Relaxed structures: MgSiAs2

One point defect at a time was put into MgSiAs2: Mg-on-Si antisite; Mg vacancy; Si-on-Mg antisite. The perfect cell has 32 atoms. Its lattice was held, and the atoms relaxed.

A neutral Mg vacancy in MgSiAs2 (I-42d), 32-atom cell, relaxed in r2SCAN (VASP):
{"group": "I-4", "cell": {"a": 8.361, "c": 21.385}, "sites": [["As", "8g", 0.0151, 0.2347, 0.8146], ["As", "8g", 0.0169, 0.7389, 0.5564], ["As", "8g", 0.0193, 0.7325, 0.0635], ["As", "8g", 0.0208, 0.2309, 0.3117], ["Mg", "2a", 0, 0, 0], ["Mg", "2c", 0, 0.5, 0.25], ["Mg", "2d", 0, 0.5, 0.75], ["Mg", "8g", 0.2432, 0.7534, 0.3773], ["Si", "4e", 0, 0, 0.2482], ["Si", "4f", 0, 0.5, 0.0018], ["Si", "8g", 0.2443, 0.7501, 0.623]]}

A neutral Mg vacancy in MgSiAs2 (I-42d), 32-atom cell, relaxed in PBEsol (VASP):
{"group": "I-4", "cell": {"a": 8.395, "c": 21.227}, "sites": [["As", "8g", 0.0153, 0.236, 0.8161], ["As", "8g", 0.0182, 0.7311, 0.0636], ["As", "8g", 0.0186, 0.7478, 0.5527], ["As", "8g", 0.0207, 0.2303, 0.3112], ["Mg", "2a", 0, 0, 0], ["Mg", "2c", 0, 0.5, 0.25], ["Mg", "2d", 0, 0.5, 0.75], ["Mg", "8g", 0.242, 0.7571, 0.3785], ["Si", "4e", 0, 0, 0.2468], ["Si", "4f", 0, 0.5, 0.0004], ["Si", "8g", 0.243, 0.7518, 0.622]]}

A neutral Si-on-Mg antisite in MgSiAs2 (I-42d), 32-atom cell, relaxed in r2SCAN (VASP):
{"group": "I-4", "cell": {"a": 8.361, "c": 21.385}, "sites": [["As", "8g", 0.0163, 0.7453, 0.558], ["As", "8g", 0.0164, 0.2302, 0.3101], ["As", "8g", 0.0188, 0.2373, 0.816], ["As", "8g", 0.0193, 0.7311, 0.0629], ["Mg", "2a", 0, 0, 0], ["Mg", "2c", 0, 0.5, 0.25], ["Mg", "2d", 0, 0.5, 0.75], ["Mg", "8g", 0.2455, 0.7503, 0.376], ["Si", "2b", 0, 0, 0.5], ["Si", "4e", 0, 0, 0.2461], ["Si", "4f", 0, 0.5, 0.0007], ["Si", "8g", 0.2425, 0.2475, 0.3757]]}

A neutral Si-on-Mg antisite in MgSiAs2 (I-42d), 32-atom cell, relaxed in PBEsol (VASP):
{"group": "I-4", "cell": {"a": 8.395, "c": 21.227}, "sites": [["As", "8g", 0.0162, 0.7458, 0.5579], ["As", "8g", 0.0169, 0.2298, 0.3095], ["As", "8g", 0.0185, 0.2377, 0.8166], ["As", "8g", 0.0195, 0.7309, 0.0629], ["Mg", "2a", 0, 0, 0], ["Mg", "2c", 0, 0.5, 0.25], ["Mg", "2d", 0, 0.5, 0.75], ["Mg", "8g", 0.2442, 0.7502, 0.3759], ["Si", "2b", 0, 0, 0.5], ["Si", "4e", 0, 0, 0.2452], ["Si", "4f", 0, 0.5, 0.0005], ["Si", "8g", 0.242, 0.247, 0.3758]]}
